Relaxed structures: MgZnO2

The Mg and Zn atoms of MgZnO2 were arranged in different patterns on the sites that they share. All patterns used one cell of 16 atoms with 8 of these sites, and the atoms and the lattice relaxed.

MgZnO2 (P4/mmm), relaxed in LDA (VASP):
{"group": "P4/mmm", "cell": {"a": 2.969, "c": 4.19}, "sites": [["Mg", "1b", 0, 0, 0.5], ["O", "1a", 0, 0, 0], ["O", "1d", 0.5, 0.5, 0.5], ["Zn", "1c", 0.5, 0.5, 0]]}

MgZnO2 (Imma), relaxed in LDA (VASP):
{"group": "Imma", "cell": {"a": 5.939, "b": 8.393, "c": 5.923}, "sites": [["Mg", "4a", 0, 0, 0], ["Mg", "4d", 0.25, 0.25, 0.75], ["O", "4e", 0, 0.25, 0.5035], ["O", "4e", 0, 0.25, 0.9944], ["O", "8g", 0.25, 0.0023, 0.75], ["Zn", "4b", 0, 0, 0.5], ["Zn", "4c", 0.25, 0.25, 0.25]]}

MgZnO2 (Fd-3m), relaxed in LDA (VASP):
{"group": "Fd-3m", "origin": 2, "cell": {"a": 8.387}, "sites": [["Mg", "16c", 0, 0, 0], ["O", "32e", 0.0023, 0.0023, 0.2477], ["Zn", "16d", 0, 0, 0.5]]}
